Relaxed structures: SiBr4

In SiBr4, every Br atom was replaced by Cl or I. Each began in the structure of SiBr4, and the atoms and the lattice relaxed within its symmetry.

SiBr4 (I-42m), relaxed in rev-vdW-DF2 (CP2K):
{"group": "I-42m", "cell": {"a": 5.671, "c": 10.483}, "sites": [["Br", "8i", 0.225, 0.225, 0.1233], ["Si", "2a", 0, 0, 0]]}

SiCl4 (I-42m), relaxed in rVV10 (VASP):
{"group": "I-42m", "cell": {"a": 5.256, "c": 9.784}, "sites": [["Cl", "8i", 0.2239, 0.2239, 0.1213], ["Si", "2a", 0, 0, 0]]}

SiCl4 (I-42m), relaxed in LDA (GPAW):
{"group": "I-42m", "cell": {"a": 5.086, "c": 9.512}, "sites": [["Cl", "8i", 0.2285, 0.2285, 0.1236], ["Si", "2a", 0, 0, 0]]}

SiCl4 (I-42m), relaxed in rev-vdW-DF2 (CP2K):
{"group": "I-42m", "cell": {"a": 5.334, "c": 9.899}, "sites": [["Cl", "8i", 0.2202, 0.2202, 0.1197], ["Si", "2a", 0, 0, 0]]}

SiI4 (I-42m), relaxed in HSE06+D3 (VASP):
{"group": "I-42m", "cell": {"a": 6.496, "c": 11.355}, "sites": [["I", "8i", 0.2157, 0.2157, 0.1242], ["Si", "2a", 0, 0, 0]]}

SiI4 (I-42m), relaxed in rVV10 (VASP):
{"group": "I-42m", "cell": {"a": 6.082, "c": 11.245}, "sites": [["I", "8i", 0.234, 0.234, 0.1295], ["Si", "2a", 0, 0, 0]]}

SiI4 (I-42m), relaxed in LDA (GPAW):
{"group": "I-42m", "cell": {"a": 5.951, "c": 10.857}, "sites": [["I", "8i", 0.2342, 0.2342, 0.1324], ["Si", "2a", 0, 0, 0]]}

SiI4 (I-42m), relaxed in rev-vdW-DF2 (CP2K):
{"group": "I-42m", "cell": {"a": 6.265, "c": 11.276}, "sites": [["I", "8i", 0.2272, 0.2272, 0.1284], ["Si", "2a", 0, 0, 0]]}

SiCl4 (I-42m), held on the lattice of SiBr4, relaxed in HSE06+D3 (VASP):
{"group": "I-42m", "cell": {"a": 5.937, "c": 10.674}, "sites": [["Cl", "8i", 0.1961, 0.1961, 0.1094], ["Si", "2a", 0, 0, 0]]}

SiCl4 (I-42m), held on the lattice of SiBr4, relaxed in rVV10 (VASP):
{"group": "I-42m", "cell": {"a": 5.61, "c": 10.368}, "sites": [["Cl", "8i", 0.21, 0.21, 0.1147], ["Si", "2a", 0, 0, 0]]}

SiCl4 (I-42m), held on the lattice of SiBr4, relaxed in r2SCAN+D3(BJ) (our DFT code):
{"group": "I-42m", "cell": {"a": 5.719, "c": 10.4}, "sites": [["Cl", "8i", 0.2039, 0.2039, 0.1128], ["Si", "2a", 0, 0, 0]]}

SiCl4 (I-42m), held on the lattice of SiBr4, relaxed in LDA (GPAW):
{"group": "I-42m", "cell": {"a": 5.485, "c": 10.046}, "sites": [["Cl", "8i", 0.2122, 0.2122, 0.1172], ["Si", "2a", 0, 0, 0]]}

SiCl4 (I-42m), held on the lattice of SiBr4, relaxed in rev-vdW-DF2 (CP2K):
{"group": "I-42m", "cell": {"a": 5.671, "c": 10.484}, "sites": [["Cl", "8i", 0.2073, 0.2073, 0.1132], ["Si", "2a", 0, 0, 0]]}
